Computed properties of YHgNS (R-3m)

This crystal was built from YZnPS (R-3m) by replacing P by N, then replacing Zn by Hg.

How was it computed?
Our DFT code relaxed the cell in r2SCAN+D3(BJ), with our DFT code's soft PAW datasets, plane waves to 500 eV, Gaussian smearing of 0.1 eV. A copy was also relaxed with the hybrid HSE06+D3(BJ) (our DFT code) and rVV10 (our DFT code).

Computing times, on virtual CPUs of a shared AMD EPYC server
Method | k-points | One run
r2SCAN+D3(BJ) (our DFT code) | 11×11×11 | 2.1 min on 1 CPU
rVV10 (our DFT code) | 11×11×11 | 79 s on 1 CPU
r2SCAN (our DFT code) | 11×11×11 | 69 s on 1 CPU
MVS (VASP) | 11×11×11 | not given
B3LYP (our DFT code) | 6×6×6 | 40 s on 4 CPUs
HSE06+D3(BJ) (our DFT code) | 10×10×10 | 41 s on 16 CPUs
One run is the wall time to compute the 8-atom cell from scratch, at fixed geometry with those k-points, plus any analysis of its bands, orbitals and charges, which differs between methods.

Spin-orbit coupling is left out of the properties listed below, though the crystal holds Hg. The formation energy's elemental references include the S8 molecule. HSE06+D3(BJ) (our DFT code): In tests on layered crystals, this functional made a layer's own lattice about 1% too small, and put the layers about 3% too close.

What does the calculation predict?
Property | r2SCAN+D3(BJ) | HSE06+D3(BJ) | rVV10
Band gap (eV) | 0.31 | 0.78 | 0.00
Formation energy (eV/atom) | −0.703 | −0.652 | −0.596
Volume per atom (Å³) | 19.74 | 18.92 | 20.09
Harmonic-mean electron mass (m_e) | 0.178 | 0.231 | n/a
Harmonic-mean hole mass (m_e) | 0.30 | 0.36 | n/a
Highest TO phonon at Γ (cm⁻¹) | 324 | n/a | 313

In r2SCAN+D3(BJ) the valence edge is mainly S p and N p. The hybrid B3LYP in our DFT code disagrees on the band gap, giving 1.11 eV.

What is known of its stability?
At 0 K, r2SCAN+D3(BJ) finds no imaginary vibration at the zone centre, though rVV10 finds it unstable against strain.

Where are the atoms?
data_YHgNS
_symmetry_space_group_name_H-M 'R-3m'
_symmetry_Int_Tables_number 166
_cell_length_a 3.821
_cell_length_b 3.821
_cell_length_c 37.458
_cell_angle_alpha 90
_cell_angle_beta 90
_cell_angle_gamma 120
loop_
_atom_site_label
_atom_site_fract_x
_atom_site_fract_y
_atom_site_fract_z
N1 0 0 0.3847
S1 0 0 0.2073
Hg1 0 0 0.3064
Y1 0 0 0.0892